Tetragonal Ti4Si3GeTe4 from first principles

This crystal was modelled from HfGeTe (P4/nmm) by replacing Hf by Ti, then replacing 75% of the Ge by Si in an ordered pattern.

Method
Structure relaxed by PBEsol in our DFT code. Relaxed separately: vdW-DF3-opt2 (Quantum ESPRESSO).

Computing times, on virtual CPUs of a shared AMD EPYC server
Method | k-points | One run
PBEsol (our DFT code) | 6×6×6 | 51 s on 1 CPU
vdW-DF3-opt2 (Quantum ESPRESSO) | 6×6×6 | not given
HSE06 (VASP) | 6×6×6 | not given
One run is the wall time to compute the 12-atom cell from scratch, at fixed geometry with those k-points, plus any analysis of its bands, orbitals and charges, which differs between methods. HSE06 (VASP) takes its exact exchange from every second k-point along each axis.

vdW-DF3-opt2 is a nonlocal van der Waals functional of the third generation, whose exchange and kernel were fitted together to molecular dimers. The density of states is a broadened average over interpolated bands, and can be 20% or more from the value at the Fermi level itself.

Structure
data_Ti4Si3GeTe4
_symmetry_space_group_name_H-M 'I-42m'
_symmetry_Int_Tables_number 121
_cell_length_a 5.083
_cell_length_b 5.083
_cell_length_c 17.245
_cell_angle_alpha 90
_cell_angle_beta 90
_cell_angle_gamma 90
loop_
_atom_site_label
_atom_site_fract_x
_atom_site_fract_y
_atom_site_fract_z
Si1 0 0.5 0
Si2 0 0 0
Ge1 0 0 0.5
Te1 0.2488 0.2488 0.3193
Ti1 0.2472 0.2472 0.1149

Properties
Property | Method and value
Formation energy (eV/atom) | PBEsol gives −0.683, vdW-DF3-opt2 gives −0.636
Volume per atom (Å³) | PBEsol gives 18.57, vdW-DF3-opt2 gives 20.03
Bulk modulus (GPa) | PBEsol gives 78
Density of states within 0.4 eV of E_F (states/eV per atom) | PBEsol gives 0.34, vdW-DF3-opt2 gives 0.35
Shear modulus (GPa) | PBEsol gives 59
Debye temperature from elasticity (K) | PBEsol gives 376

It has no band gap in PBEsol, and the states at the Fermi level are mainly Ti d. r2SCAN in our DFT code has no result, as it relaxes the crystal to another structure. The hybrid HSE06 in our DFT code has no result, as it relaxes the crystal to another structure.

Stability
At 0 K, PBEsol finds no imaginary vibration at the zone centre. Its PBEsol energy of mixing from TiGeTe and TiSiTe in the P4/nmm structure is +4 meV/atom.